Relaxed structures: Ta3RhCo8

In Ta3RhCo8, one Ta atom in 6 (next to 12 Co) was replaced by Sc or V. All runs used one cell of 24 atoms, in which the atoms and the lattice relaxed.

Sc substituting for Ta (next to 12 Co) in Ta3RhCo8 (P2/m), 1 in 6, relaxed in r2SCAN:
{"group": "C2/m", "cell": {"a": 10.304, "b": 7.28, "c": 8.149, "beta": 108.65}, "sites": [["Co", "4h", 0, 0.2511, 0.5], ["Co", "4i", 0.0807, 0.5, 0.3297], ["Co", "4i", 0.0809, 0, 0.3332], ["Co", "4i", 0.2477, 0.5, 0.9999], ["Co", "8j", 0.0837, 0.2526, 0.8328], ["Co", "8j", 0.1676, 0.253, 0.1636], ["Rh", "4f", 0.25, 0.25, 0.5], ["Sc", "2a", 0, 0, 0], ["Ta", "2b", 0, 0.5, 0], ["Ta", "4i", 0.1637, 0, 0.673], ["Ta", "4i", 0.1646, 0.5, 0.6741]]}

Sc substituting for Ta (next to 12 Co) in Ta3RhCo8 (P2/m), 1 in 6, relaxed in PBEsol:
{"group": "C2/m", "cell": {"a": 10.265, "b": 7.258, "c": 8.122, "beta": 108.74}, "sites": [["Co", "4h", 0, 0.251, 0.5], ["Co", "4i", 0.0811, 0.5, 0.33], ["Co", "4i", 0.0813, 0, 0.3334], ["Co", "4i", 0.2477, 0.5, 0.9999], ["Co", "8j", 0.0834, 0.2525, 0.8329], ["Co", "8j", 0.1678, 0.2529, 0.1636], ["Rh", "4f", 0.25, 0.25, 0.5], ["Sc", "2a", 0, 0, 0], ["Ta", "2b", 0, 0.5, 0], ["Ta", "4i", 0.1636, 0, 0.673], ["Ta", "4i", 0.1645, 0.5, 0.6741]]}

Sc substituting for Ta (next to 12 Co) in Ta3RhCo8 (P2/m), 1 in 6, relaxed in HSE06:
{"group": "C2/m", "cell": {"a": 10.272, "b": 7.251, "c": 8.12, "beta": 108.58}, "sites": [["Co", "4h", 0, 0.2509, 0.5], ["Co", "4i", 0.0803, 0.5, 0.3294], ["Co", "4i", 0.0804, 0, 0.3329], ["Co", "4i", 0.2478, 0.5, 0], ["Co", "8j", 0.0839, 0.2525, 0.8332], ["Co", "8j", 0.1673, 0.2531, 0.1638], ["Rh", "4f", 0.25, 0.25, 0.5], ["Sc", "2a", 0, 0, 0], ["Ta", "2b", 0, 0.5, 0], ["Ta", "4i", 0.1639, 0, 0.6731], ["Ta", "4i", 0.165, 0.5, 0.6742]]}

V substituting for Ta (next to 12 Co) in Ta3RhCo8 (P2/m), 1 in 6, relaxed in r2SCAN:
{"group": "C2/m", "cell": {"a": 10.239, "b": 7.226, "c": 8.101, "beta": 108.69}, "sites": [["Co", "4h", 0, 0.2487, 0.5], ["Co", "4i", 0.0792, 0, 0.3219], ["Co", "4i", 0.0804, 0.5, 0.3282], ["Co", "4i", 0.2461, 0, 0.9997], ["Co", "8j", 0.0823, 0.2454, 0.8382], ["Co", "8j", 0.1632, 0.2451, 0.159], ["Rh", "4f", 0.25, 0.25, 0.5], ["Ta", "2b", 0, 0.5, 0], ["Ta", "4i", 0.1623, 0.5, 0.6733], ["Ta", "4i", 0.1647, 0, 0.6729], ["V", "2a", 0, 0, 0]]}

V substituting for Ta (next to 12 Co) in Ta3RhCo8 (P2/m), 1 in 6, relaxed in PBEsol:
{"group": "C2/m", "cell": {"a": 10.202, "b": 7.207, "c": 8.073, "beta": 108.73}, "sites": [["Co", "4h", 0, 0.2487, 0.5], ["Co", "4i", 0.0797, 0, 0.3223], ["Co", "4i", 0.0808, 0.5, 0.3286], ["Co", "4i", 0.246, 0, 0.9998], ["Co", "8j", 0.0821, 0.2453, 0.8383], ["Co", "8j", 0.1634, 0.245, 0.1592], ["Rh", "4f", 0.25, 0.25, 0.5], ["Ta", "2b", 0, 0.5, 0], ["Ta", "4i", 0.1622, 0.5, 0.6733], ["Ta", "4i", 0.1645, 0, 0.6728], ["V", "2a", 0, 0, 0]]}

V substituting for Ta (next to 12 Co) in Ta3RhCo8 (P2/m), 1 in 6, relaxed in HSE06:
{"group": "C2/m", "cell": {"a": 10.201, "b": 7.198, "c": 8.068, "beta": 108.64}, "sites": [["Co", "4h", 0, 0.2491, 0.5], ["Co", "4i", 0.0789, 0, 0.3213], ["Co", "4i", 0.08, 0.5, 0.328], ["Co", "4i", 0.2466, 0, 0.9997], ["Co", "8j", 0.0824, 0.2457, 0.8387], ["Co", "8j", 0.1628, 0.2452, 0.159], ["Rh", "4f", 0.25, 0.25, 0.5], ["Ta", "2b", 0, 0.5, 0], ["Ta", "4i", 0.1627, 0.5, 0.6733], ["Ta", "4i", 0.1645, 0, 0.6726], ["V", "2a", 0, 0, 0]]}
